Tetragonal TaTi2W4Al from first principles

TaTi2W4Al was built from TaNb2W4Al (P4/mmm; itself made from TaW3 by substitution) by replacing Nb by Ti.

Method
Structure relaxed by r2SCAN in the program VASP. Relaxed separately: PBE (VASP) and the machine-learned potential MACE-MPA-0.

Computing times, on virtual CPUs of a shared server
Method | k-points | One run
r2SCAN (VASP) | 9×9×6 | not given
r2SCAN (GPAW) | 9×9×6 | 2.1 min on 8 CPUs
PBE (VASP) | 9×9×6 | not given
SCAN (VASP) | 9×9×6 | not given
MACE-MPA-0 | n/a | under 1 s on 1 CPU
One run is the wall time to compute the 8-atom cell from scratch, at fixed geometry with those k-points, plus any analysis of its bands, orbitals and charges, which differs between methods.

The density of states is a broadened average over interpolated bands, and can be 20% or more from the value at the Fermi level itself.

Structure
{"space_group": "P4/mmm (No. 123)", "abc_angstrom": [4.546, 4.546, 6.225], "angles": [90, 90, 90], "sites": [["Al", "1a", 0, 0, 0], ["Ti", "1b", 0, 0, 0.5], ["Ti", "1c", 0.5, 0.5, 0], ["Ta", "1d", 0.5, 0.5, 0.5], ["W", "4i", 0, 0.5, 0.2548]]}

Properties
Property | r2SCAN | PBE | MACE-MPA-0
Formation energy (eV/atom) | 0.095 | 0.086 | 0.060
Volume per atom (Å³) | 16.08 | 16.25 | 16.05
Bulk modulus (GPa) | n/a | n/a | 185
Density of states at E_F (states/eV per atom) | 1.10 | 1.20 | n/a

It has no band gap in r2SCAN, and the states at the Fermi level are mainly W d and Ti d.

Stability
At 0 K, MACE-MPA-0 finds no imaginary vibration in a supercell of 64 atoms. In r2SCAN it is unstable against its elements.